Monoclinic Al6C5 from first principles

Al6C5 was derived from Hf6C5 (C2/m; itself made from Nb6C5 by substitution) by replacing Hf by Al.

We optimised the atoms and lattice with plane-wave PBEsol in GPAW, keeping the symmetry. For comparison we relaxed it with the machine-learned potential SevenNet-0.

Computing times, on virtual CPUs of a shared server
Method | k-points | One run
PBEsol (GPAW) | 7×7×6 | 2.4 min on 2 CPUs
LAK (VASP) | 7×7×6 | not given
SevenNet-0 | n/a | under 1 s on 1 CPU
One run is the wall time to compute the 11-atom cell from scratch, at fixed geometry with those k-points, plus any analysis of its bands, orbitals and charges, which differs between methods.

The density of states is a broadened average over interpolated bands, and can be 20% or more from the value at the Fermi level itself. The formation energy's elemental references include diamond-cubic C.

Monoclinic, C2/m (No. 12), with a = 5.223 Å, b = 8.983 Å, c = 5.277 Å, β = 109.0°
C 2d (0, 1/2, 1/2), 4g (0, 0.330, 0), 4h (0, 0.155, 1/2)
Al 4i (0.727, 0, 0.268), 8j (0.273, 0.183, 0.265)

Method | Formation energy (eV/atom) | Volume per atom (Å³) | Density of states within 0.4 eV of E_F (states/eV per atom)
PBEsol | 0.272 | 10.64 | 0.36
SevenNet-0 | 0.277 | 11.13 | n/a

It has no band gap in PBEsol, and the states at the Fermi level are mainly C p.

At 0 K, SevenNet-0 finds it unstable against strain. In PBEsol it is unstable against its elements.